Relaxed structures: LaIrSb

Films of LaIrSb with (10-10) faces were cut to different thicknesses. Each has the bulk's composition, and bare surfaces. Indices refer to the conventional cell of the ordered crystal (P-62m). The in-plane lattice was held at the bulk's, and all atoms relaxed.

LaIrSb (P-62m), relaxed in r2SCAN:
{"group": "P-62m", "cell": {"a": 7.539, "c": 4.24}, "sites": [["Ir", "1a", 0, 0, 0], ["Ir", "2d", "1/3", "2/3", 0.5], ["La", "3f", 0, 0.5934, 0], ["Sb", "3g", 0, 0.2613, 0.5]]}

The (10-10) surface of LaIrSb (P-62m), 6.5 Å film, relaxed in PBEsol:
9
Lattice="7.4728 0 0 0 4.177 0 0 0 18.2947" pbc="T T F"
La 1.986 0 6.558
Ir 0.135 2.089 7.341
Sb 4.701 2.088 7.325
Ir 3.745 0 9.147
La 6.727 0 9.147
Sb 2.038 2.088 9.147
Ir 0.135 2.089 10.953
Sb 4.701 2.088 10.97
La 1.986 0 11.736

The (10-10) surface of LaIrSb (P-62m), 6.5 Å film, relaxed in r2SCAN:
9
Lattice="7.5431 0 0 0 4.2341 0 0 0 18.2947" pbc="T T F"
La 2.008 0 6.543
Ir 0.154 2.117 7.34
Sb 4.748 2.117 7.301
Ir 3.758 0 9.147
La 6.767 0 9.147
Sb 2.056 2.117 9.147
Ir 0.154 2.117 10.955
Sb 4.748 2.117 10.994
La 2.008 0 11.752

The (10-10) surface of LaIrSb (P-62m), 12.9 Å film, relaxed in PBEsol:
18
Lattice="7.4728 0 0 0 4.177 0 0 0 24.766" pbc="T T F"
La 1.994 0 6.589
Ir 0.113 2.088 7.277
Sb 4.715 2.088 7.329
La 6.766 0 9.101
Ir 3.722 0 9.21
Sb 1.898 2.089 9.217
Sb 4.714 2.088 10.783
Ir 0.016 2.089 11.321
La 2.215 0 11.845
La 5.952 0 12.921
Ir 3.752 2.089 13.445
Sb 0.978 2.088 13.983
Sb 5.635 2.089 15.549
Ir 7.459 0 15.556
La 3.03 0 15.665
Sb 0.979 2.088 17.437
Ir 3.85 2.088 17.489
La 5.731 0 18.177

The (10-10) surface of LaIrSb (P-62m), 12.9 Å film, relaxed in r2SCAN:
18
Lattice="7.5431 0 0 0 4.2341 0 0 0 24.766" pbc="T T F"
La 2.038 0 6.55
Ir 0.132 2.117 7.229
Sb 4.788 2.117 7.241
La 6.8 0 9.052
Ir 3.729 0 9.2
Sb 1.906 2.117 9.185
Sb 4.756 2.117 10.775
Ir 0.018 2.117 11.305
La 2.234 0 11.833
La 6.006 0 12.933
Ir 3.789 2.117 13.461
Sb 0.985 2.117 13.991
Ir 7.501 0 15.566
Sb 5.677 2.117 15.581
La 3.028 0 15.714
Sb 1.016 2.117 17.525
Ir 3.904 2.117 17.537
La 5.809 0 18.216

The (10-10) surface of LaIrSb (P-62m), 19.4 Å film, relaxed in PBEsol:
27
Lattice="7.4728 0 0 0 4.177 0 0 0 31.2374" pbc="T T F"
La 1.996 0 6.587
Ir 0.106 2.088 7.27
Sb 4.726 2.088 7.309
La 6.757 0 9.095
Ir 3.711 0 9.229
Sb 1.897 2.088 9.204
Sb 4.715 2.089 10.788
Ir 0.012 2.089 11.319
La 2.212 0 11.821
La 5.943 0 12.943
Ir 3.741 2.089 13.463
Sb 0.964 2.088 13.957
Ir 0.01 0 15.619
La 3.073 0 15.619
Sb 5.556 2.088 15.619
Sb 0.964 2.088 17.28
Ir 3.741 2.089 17.774
La 5.943 0 18.294
La 2.212 0 19.416
Ir 0.012 2.089 19.919
Sb 4.715 2.089 20.45
Ir 3.711 0 22.009
Sb 1.897 2.088 22.033
La 6.757 0 22.142
Sb 4.726 2.088 23.928
Ir 0.106 2.088 23.968
La 1.996 0 24.65

The (10-10) surface of LaIrSb (P-62m), 19.4 Å film, relaxed in r2SCAN:
27
Lattice="7.5431 0 0 0 4.2341 0 0 0 31.2374" pbc="T T F"
La 2.064 0 6.527
Sb 4.84 2.117 7.127
Ir 0.132 2.117 7.179
La 6.777 0 8.998
Sb 1.902 2.117 9.138
Ir 3.701 0 9.221
Sb 4.759 2.117 10.748
Ir 0.012 2.117 11.269
La 2.221 0 11.773
La 5.996 0 12.92
Ir 3.775 2.117 13.447
Sb 0.969 2.117 13.933
Ir 0 0 15.619
La 3.083 0 15.619
Sb 5.594 2.117 15.619
Sb 0.969 2.117 17.304
Ir 3.775 2.117 17.79
La 5.996 0 18.317
La 2.221 0 19.464
Ir 0.012 2.117 19.969
Sb 4.759 2.117 20.49
Ir 3.701 0 22.017
Sb 1.902 2.117 22.1
La 6.777 0 22.239
Ir 0.132 2.117 24.058
Sb 4.84 2.117 24.111
La 2.064 0 24.711
